Relaxed structures: Hg2Zn4S3Se3

In Hg2Zn4S3Se3, one Hg atom in 8 (site 2 of 2) was replaced by Cd or Bi. All runs used one cell of 48 atoms, in which the atoms and the lattice relaxed.

Hg2Zn4S3Se3 (P3m1), relaxed in r2SCAN (our DFT code):
{"group": "P3m1", "cell": {"a": 4.024, "c": 19.857}, "sites": [["Hg", "1a", 0, 0, 0.6646], ["Hg", "1b", "1/3", "2/3", 0.0062], ["S", "1a", 0, 0, 0.2086], ["S", "1c", "2/3", "1/3", 0.0578], ["S", "1c", "2/3", "1/3", 0.7163], ["Se", "1a", 0, 0, 0.5319], ["Se", "1b", "1/3", "2/3", 0.3674], ["Se", "1b", "1/3", "2/3", 0.8735], ["Zn", "1a", 0, 0, 0.3256], ["Zn", "1b", "1/3", "2/3", 0.4907], ["Zn", "1c", "2/3", "1/3", 0.1744], ["Zn", "1c", "2/3", "1/3", 0.8329]]}

Hg2Zn4S3Se3 (P3m1), relaxed in BEEF-vdW (VASP):
{"group": "P3m1", "cell": {"a": 4.103, "c": 20.248}, "sites": [["Hg", "1a", 0, 0, 0.3353], ["Hg", "1b", "1/3", "2/3", 0.9934], ["S", "1a", 0, 0, 0.7913], ["S", "1c", "2/3", "1/3", 0.2834], ["S", "1c", "2/3", "1/3", 0.9415], ["Se", "1a", 0, 0, 0.4684], ["Se", "1b", "1/3", "2/3", 0.1265], ["Se", "1b", "1/3", "2/3", 0.6329], ["Zn", "1a", 0, 0, 0.6748], ["Zn", "1b", "1/3", "2/3", 0.5097], ["Zn", "1c", "2/3", "1/3", 0.1673], ["Zn", "1c", "2/3", "1/3", 0.8254]]}

Hg2Zn4S3Se3 (P3m1), relaxed in r2SCAN+D3(BJ) (our DFT code):
{"group": "P3m1", "cell": {"a": 4.0, "c": 19.768}, "sites": [["Hg", "1a", 0, 0, 0.3357], ["Hg", "1b", "1/3", "2/3", 0.9939], ["S", "1a", 0, 0, 0.7914], ["S", "1c", "2/3", "1/3", 0.2836], ["S", "1c", "2/3", "1/3", 0.942], ["Se", "1a", 0, 0, 0.4682], ["Se", "1b", "1/3", "2/3", 0.1265], ["Se", "1b", "1/3", "2/3", 0.6326], ["Zn", "1a", 0, 0, 0.6744], ["Zn", "1b", "1/3", "2/3", 0.5094], ["Zn", "1c", "2/3", "1/3", 0.1671], ["Zn", "1c", "2/3", "1/3", 0.8253]]}

Cd substituting for Hg (site 2 of 2) in Hg2Zn4S3Se3 (P3m1), 1 in 8, relaxed in r2SCAN (our DFT code):
{"group": "P3m1", "cell": {"a": 8.045, "c": 19.854}, "sites": [["Cd", "1a", 0, 0, 0.0087], ["Hg", "1b", "1/3", "2/3", 0.6652], ["Hg", "3d", 0.3333, 0.1667, 0.6645], ["Hg", "3d", 0.5, 0.0001, 0.0058], ["S", "1b", "1/3", "2/3", 0.2085], ["S", "1c", "2/3", "1/3", 0.0578], ["S", "1c", "2/3", "1/3", 0.7162], ["S", "3d", 0.1661, 0.3322, 0.0575], ["S", "3d", 0.1664, 0.3328, 0.7165], ["S", "3d", 0.3333, 0.1666, 0.2085], ["Se", "1a", 0, 0, 0.3673], ["Se", "1a", 0, 0, 0.8754], ["Se", "1b", "1/3", "2/3", 0.5322], ["Se", "3d", 0, 0.5, 0.3673], ["Se", "3d", 0.0002, 0.5001, 0.8732], ["Se", "3d", 0.3334, 0.1667, 0.5318], ["Zn", "1a", 0, 0, 0.4906], ["Zn", "1b", "1/3", "2/3", 0.3255], ["Zn", "1c", "2/3", "1/3", 0.1744], ["Zn", "1c", "2/3", "1/3", 0.8328], ["Zn", "3d", 0.0003, 0.5002, 0.4907], ["Zn", "3d", 0.1656, 0.3313, 0.833], ["Zn", "3d", 0.1669, 0.3338, 0.1742], ["Zn", "3d", 0.3333, 0.1667, 0.3255]]}

Cd substituting for Hg (site 2 of 2) in Hg2Zn4S3Se3 (P3m1), 1 in 8, relaxed in PBEsol (our DFT code):
{"group": "P3m1", "cell": {"a": 7.997, "c": 19.693}, "sites": [["Cd", "1a", 0, 0, 0.0085], ["Hg", "1b", "1/3", "2/3", 0.6656], ["Hg", "3d", 0, 0.5, 0.0063], ["Hg", "3d", 0.3333, 0.1667, 0.6651], ["S", "1b", "1/3", "2/3", 0.2079], ["S", "1c", "2/3", "1/3", 0.0573], ["S", "1c", "2/3", "1/3", 0.716], ["S", "3d", 0.166, 0.332, 0.0569], ["S", "3d", 0.1665, 0.333, 0.7161], ["S", "3d", 0.3333, 0.1666, 0.208], ["Se", "1a", 0, 0, 0.3672], ["Se", "1a", 0, 0, 0.8753], ["Se", "1b", "1/3", "2/3", 0.5325], ["Se", "3d", 0.0001, 0.5, 0.3672], ["Se", "3d", 0.0002, 0.5001, 0.8734], ["Se", "3d", 0.3334, 0.1667, 0.5322], ["Zn", "1a", 0, 0, 0.491], ["Zn", "1b", "1/3", "2/3", 0.3254], ["Zn", "1c", "2/3", "1/3", 0.1744], ["Zn", "1c", "2/3", "1/3", 0.8329], ["Zn", "3d", 0.0003, 0.5001, 0.491], ["Zn", "3d", 0.1658, 0.3316, 0.833], ["Zn", "3d", 0.1668, 0.3336, 0.1741], ["Zn", "3d", 0.3333, 0.1667, 0.3254]]}

Cd substituting for Hg (site 2 of 2) in Hg2Zn4S3Se3 (P3m1), 1 in 8, relaxed in BEEF-vdW (VASP):
{"group": "P3m1", "cell": {"a": 8.201, "c": 20.236}, "sites": [["Cd", "1a", 0, 0, 0.0089], ["Hg", "1b", "1/3", "2/3", 0.6652], ["Hg", "3d", 0, 0.5, 0.0064], ["Hg", "3d", 0.3333, 0.1667, 0.6647], ["S", "1b", "1/3", "2/3", 0.2082], ["S", "1c", "2/3", "1/3", 0.0585], ["S", "1c", "2/3", "1/3", 0.7167], ["S", "3d", 0.1655, 0.331, 0.0579], ["S", "3d", 0.1665, 0.3329, 0.7168], ["S", "3d", 0.3333, 0.1666, 0.2085], ["Se", "1a", 0, 0, 0.367], ["Se", "1a", 0, 0, 0.8755], ["Se", "1b", "1/3", "2/3", 0.5318], ["Se", "3d", 0.0001, 0.5001, 0.8733], ["Se", "3d", 0.0001, 0.5001, 0.3669], ["Se", "3d", 0.3334, 0.1667, 0.5315], ["Zn", "1a", 0, 0, 0.4903], ["Zn", "1b", "1/3", "2/3", 0.3247], ["Zn", "1c", "2/3", "1/3", 0.1747], ["Zn", "1c", "2/3", "1/3", 0.8328], ["Zn", "3d", 0.0002, 0.5001, 0.4903], ["Zn", "3d", 0.1659, 0.3319, 0.833], ["Zn", "3d", 0.1667, 0.3334, 0.1742], ["Zn", "3d", 0.3333, 0.1667, 0.325]]}

Cd substituting for Hg (site 2 of 2) in Hg2Zn4S3Se3 (P3m1), 1 in 8, relaxed in r2SCAN+D3(BJ) (our DFT code):
{"group": "P3m1", "cell": {"a": 7.998, "c": 19.765}, "sites": [["Cd", "1a", 0, 0, 0.0087], ["Hg", "1b", "1/3", "2/3", 0.665], ["Hg", "3d", 0.3333, 0.1667, 0.6642], ["Hg", "3d", 0.5001, 0.0001, 0.0056], ["S", "1b", "1/3", "2/3", 0.2085], ["S", "1c", "2/3", "1/3", 0.058], ["S", "1c", "2/3", "1/3", 0.7163], ["S", "3d", 0.1662, 0.3323, 0.0577], ["S", "3d", 0.1664, 0.3327, 0.7166], ["S", "3d", 0.3333, 0.1666, 0.2085], ["Se", "1a", 0, 0, 0.3673], ["Se", "1a", 0, 0, 0.8756], ["Se", "1b", "1/3", "2/3", 0.5322], ["Se", "3d", 0, 0.5, 0.3673], ["Se", "3d", 0.0002, 0.5001, 0.8732], ["Se", "3d", 0.3334, 0.1667, 0.5317], ["Zn", "1a", 0, 0, 0.4905], ["Zn", "1b", "1/3", "2/3", 0.3255], ["Zn", "1c", "2/3", "1/3", 0.1747], ["Zn", "1c", "2/3", "1/3", 0.8328], ["Zn", "3d", 0.0004, 0.5002, 0.4906], ["Zn", "3d", 0.1656, 0.3312, 0.833], ["Zn", "3d", 0.1669, 0.3338, 0.1744], ["Zn", "3d", 0.3333, 0.1667, 0.3255]]}

Cd substituting for Hg (site 2 of 2) in Hg2Zn4S3Se3 (P3m1), 1 in 8, relaxed in HSE06 (our DFT code):
{"group": "P3m1", "cell": {"a": 8.089, "c": 19.884}, "sites": [["Cd", "1a", 0, 0, 0.0082], ["Hg", "1b", "1/3", "2/3", 0.666], ["Hg", "3d", 0.0002, 0.5001, 0.0063], ["Hg", "3d", 0.3333, 0.1667, 0.6658], ["S", "1b", "1/3", "2/3", 0.208], ["S", "1c", "2/3", "1/3", 0.056], ["S", "1c", "2/3", "1/3", 0.7154], ["S", "3d", 0.1662, 0.3323, 0.0559], ["S", "3d", 0.1666, 0.3332, 0.7154], ["S", "3d", 0.3333, 0.1667, 0.2079], ["Se", "1a", 0, 0, 0.3676], ["Se", "1a", 0, 0, 0.8749], ["Se", "1b", "1/3", "2/3", 0.5332], ["Se", "3d", 0.0002, 0.5001, 0.8736], ["Se", "3d", 0.3333, 0.1667, 0.533], ["Se", "3d", 0.5, 0, 0.3676], ["Zn", "1a", 0, 0, 0.4916], ["Zn", "1b", "1/3", "2/3", 0.3258], ["Zn", "1c", "2/3", "1/3", 0.1736], ["Zn", "1c", "2/3", "1/3", 0.8329], ["Zn", "3d", 0.0001, 0.5001, 0.4916], ["Zn", "3d", 0.166, 0.332, 0.8329], ["Zn", "3d", 0.1669, 0.3337, 0.1734], ["Zn", "3d", 0.3333, 0.1667, 0.3257]]}

Bi substituting for Hg (site 2 of 2) in Hg2Zn4S3Se3 (P3m1), 1 in 8, relaxed in r2SCAN (our DFT code):
{"group": "P3m1", "cell": {"a": 8.045, "c": 20.202}, "sites": [["Bi", "1a", 0, 0, 0.0146], ["Hg", "1b", "1/3", "2/3", 0.658], ["Hg", "3d", 0.3331, 0.1666, 0.6634], ["Hg", "3d", 0.5048, 0.0095, 0.0006], ["S", "1b", "1/3", "2/3", 0.214], ["S", "1c", "2/3", "1/3", 0.0611], ["S", "1c", "2/3", "1/3", 0.715], ["S", "3d", 0.1689, 0.3378, 0.7126], ["S", "3d", 0.174, 0.348, 0.0648], ["S", "3d", 0.3339, 0.1669, 0.212], ["Se", "1a", 0, 0, 0.3686], ["Se", "1a", 0, 0, 0.8631], ["Se", "1b", "1/3", "2/3", 0.5285], ["Se", "3d", 0.0013, 0.5007, 0.8703], ["Se", "3d", 0.3331, 0.1665, 0.5317], ["Se", "3d", 0.5005, 0.0011, 0.3688], ["Zn", "1a", 0, 0, 0.4909], ["Zn", "1b", "1/3", "2/3", 0.3296], ["Zn", "1c", "2/3", "1/3", 0.1768], ["Zn", "1c", "2/3", "1/3", 0.8293], ["Zn", "3d", 0.1667, 0.3335, 0.8265], ["Zn", "3d", 0.1671, 0.3342, 0.181], ["Zn", "3d", 0.3334, 0.1667, 0.3279], ["Zn", "3d", 0.5013, 0.0026, 0.4907]]}

Bi substituting for Hg (site 2 of 2) in Hg2Zn4S3Se3 (P3m1), 1 in 8, relaxed in PBEsol (our DFT code):
{"group": "P3m1", "cell": {"a": 8.002, "c": 20.002}, "sites": [["Bi", "1a", 0, 0, 0.0133], ["Hg", "1b", "1/3", "2/3", 0.6592], ["Hg", "3d", 0.3333, 0.1666, 0.664], ["Hg", "3d", 0.5045, 0.0091, 0.0015], ["S", "1b", "1/3", "2/3", 0.2132], ["S", "1c", "2/3", "1/3", 0.0603], ["S", "1c", "2/3", "1/3", 0.7147], ["S", "3d", 0.1686, 0.3372, 0.7125], ["S", "3d", 0.1754, 0.3509, 0.0636], ["S", "3d", 0.3338, 0.1669, 0.2111], ["Se", "1a", 0, 0, 0.3684], ["Se", "1a", 0, 0, 0.8634], ["Se", "1b", "1/3", "2/3", 0.5291], ["Se", "3d", 0.0009, 0.5005, 0.8708], ["Se", "3d", 0.333, 0.1665, 0.5322], ["Se", "3d", 0.5006, 0.0012, 0.3686], ["Zn", "1a", 0, 0, 0.4912], ["Zn", "1b", "1/3", "2/3", 0.3294], ["Zn", "1c", "2/3", "1/3", 0.1766], ["Zn", "1c", "2/3", "1/3", 0.8296], ["Zn", "3d", 0.1671, 0.3342, 0.1805], ["Zn", "3d", 0.1674, 0.3349, 0.8271], ["Zn", "3d", 0.3332, 0.1666, 0.3275], ["Zn", "3d", 0.5012, 0.0024, 0.4911]]}

Bi substituting for Hg (site 2 of 2) in Hg2Zn4S3Se3 (P3m1), 1 in 8, relaxed in BEEF-vdW (VASP):
{"group": "P3m1", "cell": {"a": 8.207, "c": 20.595}, "sites": [["Bi", "1a", 0, 0, 0.015], ["Hg", "1b", "1/3", "2/3", 0.6597], ["Hg", "3d", 0.3334, 0.1667, 0.6631], ["Hg", "3d", 0.5054, 0.0108, 0.0008], ["S", "1b", "1/3", "2/3", 0.2131], ["S", "1c", "2/3", "1/3", 0.062], ["S", "1c", "2/3", "1/3", 0.7151], ["S", "3d", 0.1681, 0.3362, 0.7134], ["S", "3d", 0.1722, 0.3444, 0.0649], ["S", "3d", 0.3336, 0.1668, 0.212], ["Se", "1a", 0, 0, 0.3683], ["Se", "1a", 0, 0, 0.8655], ["Se", "1b", "1/3", "2/3", 0.5291], ["Se", "3d", 0.0012, 0.5006, 0.8701], ["Se", "3d", 0.3332, 0.1666, 0.5311], ["Se", "3d", 0.5003, 0.0006, 0.3683], ["Zn", "1a", 0, 0, 0.4903], ["Zn", "1b", "1/3", "2/3", 0.3284], ["Zn", "1c", "2/3", "1/3", 0.1774], ["Zn", "1c", "2/3", "1/3", 0.829], ["Zn", "3d", 0.1661, 0.3322, 0.8268], ["Zn", "3d", 0.1667, 0.3333, 0.1809], ["Zn", "3d", 0.3334, 0.1667, 0.3275], ["Zn", "3d", 0.5008, 0.0015, 0.4902]]}

Bi substituting for Hg (site 2 of 2) in Hg2Zn4S3Se3 (P3m1), 1 in 8, relaxed in r2SCAN+D3(BJ) (our DFT code):
{"group": "P3m1", "cell": {"a": 7.996, "c": 20.113}, "sites": [["Bi", "1a", 0, 0, 0.0145], ["Hg", "1b", "1/3", "2/3", 0.6574], ["Hg", "3d", 0.333, 0.1665, 0.6631], ["Hg", "3d", 0.5047, 0.0094, 0.0005], ["S", "1b", "1/3", "2/3", 0.2141], ["S", "1c", "2/3", "1/3", 0.0614], ["S", "1c", "2/3", "1/3", 0.7151], ["S", "3d", 0.169, 0.3381, 0.7127], ["S", "3d", 0.1745, 0.349, 0.065], ["S", "3d", 0.3339, 0.167, 0.2119], ["Se", "1a", 0, 0, 0.3686], ["Se", "1a", 0, 0, 0.8633], ["Se", "1b", "1/3", "2/3", 0.5281], ["Se", "3d", 0.0013, 0.5007, 0.8704], ["Se", "3d", 0.333, 0.1665, 0.5317], ["Se", "3d", 0.5006, 0.0012, 0.3688], ["Zn", "1a", 0, 0, 0.4907], ["Zn", "1b", "1/3", "2/3", 0.3298], ["Zn", "1c", "2/3", "1/3", 0.177], ["Zn", "1c", "2/3", "1/3", 0.8294], ["Zn", "3d", 0.1669, 0.3337, 0.8266], ["Zn", "3d", 0.1672, 0.3344, 0.1812], ["Zn", "3d", 0.3333, 0.1667, 0.3277], ["Zn", "3d", 0.5014, 0.0029, 0.4906]]}

Bi substituting for Hg (site 2 of 2) in Hg2Zn4S3Se3 (P3m1), 1 in 8, relaxed in HSE06 (our DFT code):
{"group": "P3m1", "cell": {"a": 8.095, "c": 20.218}, "sites": [["Bi", "1a", 0, 0, 0.0131], ["Hg", "1b", "1/3", "2/3", 0.6597], ["Hg", "3d", 0.3337, 0.1668, 0.6645], ["Hg", "3d", 0.5042, 0.0084, 0.0015], ["S", "1b", "1/3", "2/3", 0.2128], ["S", "1c", "2/3", "1/3", 0.059], ["S", "1c", "2/3", "1/3", 0.7142], ["S", "3d", 0.1687, 0.3373, 0.7115], ["S", "3d", 0.1723, 0.3446, 0.063], ["S", "3d", 0.334, 0.167, 0.2115], ["Se", "1a", 0, 0, 0.3689], ["Se", "1a", 0, 0, 0.8621], ["Se", "1b", "1/3", "2/3", 0.53], ["Se", "3d", 0.0014, 0.5007, 0.8711], ["Se", "3d", 0.3332, 0.1666, 0.5326], ["Se", "3d", 0.5003, 0.0007, 0.369], ["Zn", "1a", 0, 0, 0.4918], ["Zn", "1b", "1/3", "2/3", 0.3294], ["Zn", "1c", "2/3", "1/3", 0.1758], ["Zn", "1c", "2/3", "1/3", 0.8296], ["Zn", "3d", 0.1666, 0.3333, 0.1804], ["Zn", "3d", 0.1673, 0.3347, 0.8264], ["Zn", "3d", 0.3335, 0.1668, 0.3282], ["Zn", "3d", 0.5011, 0.0023, 0.4916]]}
